Relaxed structures: La2CoGe2

One point defect at a time was put into La2CoGe2: Co-on-Ge antisite (9-fold site); La vacancy (8-fold site); La vacancy (11-fold site). The perfect cell has 30 atoms. Its lattice was held, and the atoms relaxed.

A neutral Co-on-Ge antisite (9-fold site) in La2CoGe2 (C2/m), 30-atom cell, spin-polarized, relaxed in r2SCAN:
30
Lattice="5.6137 -6.3 0.0135 -5.6137 -6.3 -0.0135 5.1413 0 -9.8541" pbc="T T T"
Ge 4.172 -8.396 -8.995
Ge 9.784 -6.3 -9.016
Ge 4.172 -4.204 -8.995
La 6.681 -6.3 -8.462
La 1.054 -8.372 -8.418
La 1.054 -4.228 -8.418
Co 3.549 -10.507 -7.915
Co 3.377 -6.3 -7.886
Co 3.549 -2.093 -7.915
Ge 1.926 -10.517 -6.109
Ge 1.926 -2.083 -6.109
La -1.321 -6.3 -5.991
La 4.195 -8.351 -5.941
Co 2.202 -6.3 -5.921
La 4.195 -4.249 -5.941
La 0.921 -8.352 -3.954
La 0.921 -4.248 -3.954
La 6.48 -6.3 -3.899
Ge 3.208 -10.518 -3.769
Ge 3.208 -2.082 -3.769
Ge 3.251 -6.3 -3.663
Co 1.573 -10.488 -1.972
Co 1.573 -2.113 -1.972
Co 1.556 -6.3 -1.909
La -1.524 -6.3 -1.458
La 4.101 -8.399 -1.419
La 4.101 -4.201 -1.419
Ge 0.936 -8.412 -0.872
Ge -4.635 -6.3 -0.879
Ge 0.936 -4.188 -0.872

A neutral Co-on-Ge antisite (9-fold site) in La2CoGe2 (C2/m), 30-atom cell, spin-polarized, relaxed in PBEsol:
30
Lattice="5.5435 -6.2096 -0.0141 -5.5435 -6.2096 0.0141 5.1251 0 -9.7416" pbc="T T T"
Ge 4.209 -8.277 -8.859
Ge 9.745 -6.21 -8.905
Ge 4.209 -4.142 -8.859
La 6.728 -6.21 -8.412
La 1.151 -8.273 -8.327
La 1.151 -4.146 -8.327
Co 3.603 -10.354 -7.827
Co 3.424 -6.21 -7.78
Co 3.603 -2.065 -7.827
Ge 1.959 -10.391 -6.063
Ge 1.959 -2.028 -6.063
La 4.183 -8.182 -5.882
La -1.249 -6.21 -5.912
La 4.183 -4.237 -5.882
Co 2.205 -6.21 -5.83
La 0.905 -8.233 -3.916
La 6.419 -6.21 -3.85
La 0.905 -4.186 -3.916
Ge 3.176 -10.348 -3.702
Ge 3.176 -2.071 -3.702
Ge 3.181 -6.21 -3.607
Co 1.515 -10.356 -1.952
Co 1.515 -2.063 -1.952
Co 1.522 -6.21 -1.912
La 3.963 -8.299 -1.396
La -1.597 -6.21 -1.372
La 3.963 -4.12 -1.396
Ge 0.893 -8.292 -0.917
Ge -4.618 -6.21 -0.863
Ge 0.893 -4.127 -0.917

A neutral La vacancy (8-fold site) in La2CoGe2 (C2/m), 30-atom cell, relaxed in r2SCAN:
29
Lattice="5.6137 -6.3 0.0135 -5.6137 -6.3 -0.0135 5.1413 0 -9.8541" pbc="T T T"
Ge 4.226 -8.385 -8.973
Ge 4.226 -4.215 -8.973
Ge 9.872 -6.3 -8.674
La 1.114 -8.386 -8.441
La 6.766 -6.3 -8.399
La 1.114 -4.214 -8.441
Co 3.597 -10.437 -7.93
Co 3.716 -6.3 -7.933
Co 3.597 -2.163 -7.93
Ge 2.14 -6.3 -6.161
Ge 2.048 -10.522 -6.121
Ge 2.048 -2.078 -6.121
La 4.317 -8.449 -5.945
La 4.317 -4.151 -5.945
La 0.76 -8.219 -4.012
La 0.76 -4.381 -4.012
La 6.537 -6.3 -3.882
Ge 3.076 -10.359 -3.68
Ge 3.226 -6.3 -3.704
Ge 3.076 -2.241 -3.68
Co 1.46 -6.3 -2.052
Co 1.468 -10.519 -1.956
Co 1.468 -2.081 -1.956
La 4.017 -8.395 -1.361
La -1.618 -6.3 -1.39
La 4.017 -4.206 -1.361
Ge 0.896 -8.401 -0.975
Ge 0.896 -4.199 -0.975
Ge -4.699 -6.3 -0.863

A neutral La vacancy (8-fold site) in La2CoGe2 (C2/m), 30-atom cell, relaxed in PBEsol:
29
Lattice="5.5435 -6.2096 -0.0141 -5.5435 -6.2096 0.0141 5.1251 0 -9.7416" pbc="T T T"
Ge 4.239 -8.259 -8.879
Ge 4.239 -4.16 -8.879
Ge 9.832 -6.21 -8.546
La 1.178 -8.293 -8.342
La 6.756 -6.21 -8.336
La 1.178 -4.127 -8.342
Co 3.585 -10.279 -7.844
Co 3.684 -6.21 -7.847
Co 3.585 -2.14 -7.844
Ge 2.088 -6.21 -6.102
Ge 2.066 -10.401 -6.034
Ge 2.066 -2.018 -6.034
La 4.309 -8.296 -5.881
La 4.309 -4.123 -5.881
La 0.74 -8.106 -3.989
La 0.74 -4.314 -3.989
La 6.455 -6.21 -3.834
Ge 3.201 -6.21 -3.675
Ge 3.075 -10.186 -3.636
Ge 3.075 -2.234 -3.636
Co 1.455 -6.21 -2.034
Co 1.465 -10.38 -1.919
Co 1.465 -2.039 -1.919
La -1.621 -6.21 -1.372
La 3.949 -8.264 -1.345
La 3.949 -4.155 -1.345
Ge 0.87 -8.275 -0.983
Ge 0.87 -4.144 -0.983
Ge -4.654 -6.21 -0.794

A neutral La vacancy (11-fold site) in La2CoGe2 (C2/m), 30-atom cell, relaxed in r2SCAN:
29
Lattice="5.6137 -6.3 0.0135 -5.6137 -6.3 -0.0135 5.1413 0 -9.8541" pbc="T T T"
Ge 4.257 -8.353 -8.952
Ge 9.832 -6.3 -9.012
Ge 4.257 -4.248 -8.952
La 1.138 -8.371 -8.472
La 1.138 -4.23 -8.472
La 6.706 -6.3 -8.441
Co 3.623 -10.489 -7.933
Co 3.623 -2.112 -7.933
Co 3.604 -6.3 -7.833
Ge 1.935 -10.444 -6.146
Ge 1.934 -6.3 -6.11
Ge 1.935 -2.156 -6.146
La 4.264 -8.405 -5.951
La -1.4 -6.3 -6.05
La 4.264 -4.195 -5.951
La 6.498 -6.3 -3.901
Ge 3.08 -10.468 -3.765
La 0.806 -8.305 -3.809
La 0.806 -4.295 -3.809
Ge 3.08 -2.132 -3.765
Ge 3.21 -6.3 -3.713
Co 1.45 -10.445 -1.982
Co 1.45 -2.155 -1.982
Co 1.702 -6.3 -1.874
La 4.078 -8.448 -1.425
La 4.078 -4.152 -1.425
Ge -4.619 -6.3 -0.943
Ge 1 -8.377 -0.828
Ge 1 -4.223 -0.828

A neutral La vacancy (11-fold site) in La2CoGe2 (C2/m), 30-atom cell, relaxed in PBEsol:
29
Lattice="5.5435 -6.2096 -0.0141 -5.5435 -6.2096 0.0141 5.1251 0 -9.7416" pbc="T T T"
Ge 9.77 -6.21 -8.95
Ge 4.239 -8.207 -8.858
Ge 4.239 -4.213 -8.858
La 1.171 -8.251 -8.353
La 1.171 -4.168 -8.353
La 6.702 -6.21 -8.347
Co 3.594 -10.33 -7.854
Co 3.594 -2.089 -7.854
Co 3.594 -6.21 -7.727
Ge 1.926 -10.297 -6.066
Ge 1.926 -2.122 -6.066
La -1.33 -6.21 -5.954
Ge 1.931 -6.21 -6.025
La 4.259 -8.301 -5.873
La 4.259 -4.119 -5.873
La 6.397 -6.21 -3.913
La 0.806 -8.191 -3.775
La 0.806 -4.228 -3.775
Ge 3.077 -10.344 -3.711
Ge 3.199 -6.21 -3.687
Ge 3.077 -2.075 -3.711
Co 1.44 -10.291 -1.96
Co 1.44 -2.128 -1.96
Co 1.712 -6.21 -1.84
La 4.012 -8.333 -1.424
La 4.012 -4.086 -1.424
Ge -4.533 -6.21 -0.921
Ge 0.984 -8.249 -0.816
Ge 0.984 -4.17 -0.816
